Relaxed structures: K2AcLaSe4

In K2AcLaSe4, every K atom was replaced by Rb, Ag or Cs. Each began in the structure of K2AcLaSe4, and the atoms and the lattice relaxed within its symmetry.

K2AcLaSe4 (P2/m), relaxed in SCAN+rVV10 (VASP):
{"group": "P2/m", "cell": {"a": 7.762, "b": 4.478, "c": 7.983, "beta": 108.86}, "sites": [["Ac", "1g", 0.5, 0, 0.5], ["K", "1a", 0, 0, 0], ["K", "1e", 0.5, 0.5, 0], ["La", "1f", 0, 0.5, 0.5], ["Se", "2m", 0.2329, 0, 0.7169], ["Se", "2n", 0.2538, 0.5, 0.2797]]}

K2AcLaSe4 (P2/m), relaxed in r2SCAN+SOC (our DFT code):
{"group": "P2/m", "cell": {"a": 7.806, "b": 4.505, "c": 8.062, "beta": 108.82}, "sites": [["Ac", "1g", 0.5, 0, 0.5], ["K", "1a", 0, 0, 0], ["K", "1e", 0.5, 0.5, 0], ["La", "1f", 0, 0.5, 0.5], ["Se", "2m", 0.232, 0, 0.7148], ["Se", "2n", 0.2539, 0.5, 0.2813]]}

K2AcLaSe4 (P2/m), relaxed in HSE06 (our DFT code):
{"group": "P2/m", "cell": {"a": 7.797, "b": 4.5, "c": 8.097, "beta": 108.71}, "sites": [["Ac", "1g", 0.5, 0, 0.5], ["K", "1a", 0, 0, 0], ["K", "1e", 0.5, 0.5, 0], ["La", "1f", 0, 0.5, 0.5], ["Se", "2m", 0.2314, 0, 0.713], ["Se", "2n", 0.2545, 0.5, 0.2834]]}

Rb2AcLaSe4 (P2/m), relaxed in r2SCAN+SOC (our DFT code):
{"group": "P2/m", "cell": {"a": 7.854, "b": 4.534, "c": 8.385, "beta": 108.18}, "sites": [["Ac", "1g", 0.5, 0, 0.5], ["La", "1f", 0, 0.5, 0.5], ["Rb", "1a", 0, 0, 0], ["Rb", "1e", 0.5, 0.5, 0], ["Se", "2m", 0.2284, 0, 0.7041], ["Se", "2n", 0.2575, 0.5, 0.2923]]}

Rb2AcLaSe4 (P2/m), relaxed in HSE06 (our DFT code):
{"group": "P2/m", "cell": {"a": 7.846, "b": 4.529, "c": 8.403, "beta": 108.12}, "sites": [["Ac", "1g", 0.5, 0, 0.5], ["La", "1f", 0, 0.5, 0.5], ["Rb", "1a", 0, 0, 0], ["Rb", "1e", 0.5, 0.5, 0], ["Se", "2m", 0.228, 0, 0.7029], ["Se", "2n", 0.2579, 0.5, 0.2937]]}

Ag2AcLaSe4 (P2/m), unstable to distortion according to a learned potential, relaxed in PBEsol (our DFT code):
{"group": "P2/m", "cell": {"a": 6.474, "b": 4.434, "c": 7.679, "beta": 113.21}, "sites": [["Ac", "1g", 0.5, 0, 0.5], ["Ag", "1a", 0, 0, 0], ["Ag", "1f", 0, 0.5, 0.5], ["La", "1e", 0.5, 0.5, 0], ["Se", "2m", 0.2311, 0, 0.7496], ["Se", "2n", 0.2299, 0.5, 0.2373]]}

Ag2AcLaSe4 (P2/m), unstable to distortion according to a learned potential, relaxed in r2SCAN+SOC (our DFT code):
{"group": "P2/m", "cell": {"a": 6.761, "b": 4.459, "c": 7.733, "beta": 112.46}, "sites": [["Ac", "1g", 0.5, 0, 0.5], ["Ag", "1a", 0, 0, 0], ["Ag", "1f", 0, 0.5, 0.5], ["La", "1e", 0.5, 0.5, 0], ["Se", "2m", 0.2377, 0, 0.7513], ["Se", "2n", 0.2361, 0.5, 0.2389]]}

Ag2AcLaSe4 (P2/m), unstable to distortion according to a learned potential, relaxed in HSE06 (our DFT code):
{"group": "P2/m", "cell": {"a": 6.816, "b": 4.447, "c": 7.723, "beta": 112.43}, "sites": [["Ac", "1g", 0.5, 0, 0.5], ["Ag", "1a", 0, 0, 0], ["Ag", "1f", 0, 0.5, 0.5], ["La", "1e", 0.5, 0.5, 0], ["Se", "2m", 0.2402, 0, 0.7514], ["Se", "2n", 0.2382, 0.5, 0.2387]]}

Cs2AcLaSe4 (P2/m), relaxed in PBEsol (our DFT code):
{"group": "P2/m", "cell": {"a": 7.794, "b": 4.499, "c": 8.642, "beta": 107.48}, "sites": [["Ac", "1g", 0.5, 0, 0.5], ["Cs", "1a", 0, 0, 0], ["Cs", "1e", 0.5, 0.5, 0], ["La", "1f", 0, 0.5, 0.5], ["Se", "2m", 0.2243, 0, 0.6934], ["Se", "2n", 0.2605, 0.5, 0.3029]]}

Cs2AcLaSe4 (P2/m), relaxed in SCAN+rVV10 (VASP):
{"group": "P2/m", "cell": {"a": 7.84, "b": 4.523, "c": 8.739, "beta": 107.36}, "sites": [["Ac", "1g", 0.5, 0, 0.5], ["Cs", "1a", 0, 0, 0], ["Cs", "1e", 0.5, 0.5, 0], ["La", "1f", 0, 0.5, 0.5], ["Se", "2m", 0.2251, 0, 0.6938], ["Se", "2n", 0.2614, 0.5, 0.303]]}

Cs2AcLaSe4 (P2/m), relaxed in r2SCAN+SOC (our DFT code):
{"group": "P2/m", "cell": {"a": 7.892, "b": 4.556, "c": 8.797, "beta": 107.39}, "sites": [["Ac", "1g", 0.5, 0, 0.5], ["Cs", "1a", 0, 0, 0], ["Cs", "1e", 0.5, 0.5, 0], ["La", "1f", 0, 0.5, 0.5], ["Se", "2m", 0.2245, 0, 0.6925], ["Se", "2n", 0.2614, 0.5, 0.3042]]}

Rb2AcLaSe4 (P2/m), held on the lattice of K2AcLaSe4, relaxed in r2SCAN (our DFT code):
{"group": "P2/m", "cell": {"a": 7.809, "b": 4.508, "c": 8.062, "beta": 108.83}, "sites": [["Ac", "1g", 0.5, 0, 0.5], ["La", "1f", 0, 0.5, 0.5], ["Rb", "1a", 0, 0, 0], ["Rb", "1e", 0.5, 0.5, 0], ["Se", "2m", 0.2301, 0, 0.7093], ["Se", "2n", 0.2557, 0.5, 0.2871]]}

Rb2AcLaSe4 (P2/m), held on the lattice of K2AcLaSe4, relaxed in PBEsol (our DFT code):
{"group": "P2/m", "cell": {"a": 7.717, "b": 4.454, "c": 7.969, "beta": 108.82}, "sites": [["Ac", "1g", 0.5, 0, 0.5], ["La", "1f", 0, 0.5, 0.5], ["Rb", "1a", 0, 0, 0], ["Rb", "1e", 0.5, 0.5, 0], ["Se", "2m", 0.2296, 0, 0.709], ["Se", "2n", 0.2554, 0.5, 0.2871]]}

Rb2AcLaSe4 (P2/m), held on the lattice of K2AcLaSe4, relaxed in r2SCAN+SOC (our DFT code):
{"group": "P2/m", "cell": {"a": 7.806, "b": 4.505, "c": 8.062, "beta": 108.82}, "sites": [["Ac", "1g", 0.5, 0, 0.5], ["La", "1f", 0, 0.5, 0.5], ["Rb", "1a", 0, 0, 0], ["Rb", "1e", 0.5, 0.5, 0], ["Se", "2m", 0.2302, 0, 0.7094], ["Se", "2n", 0.2558, 0.5, 0.2871]]}

Rb2AcLaSe4 (P2/m), held on the lattice of K2AcLaSe4, relaxed in HSE06 (our DFT code):
{"group": "P2/m", "cell": {"a": 7.797, "b": 4.501, "c": 8.097, "beta": 108.71}, "sites": [["Ac", "1g", 0.5, 0, 0.5], ["La", "1f", 0, 0.5, 0.5], ["Rb", "1a", 0, 0, 0], ["Rb", "1e", 0.5, 0.5, 0], ["Se", "2m", 0.2297, 0, 0.708], ["Se", "2n", 0.2563, 0.5, 0.2887]]}
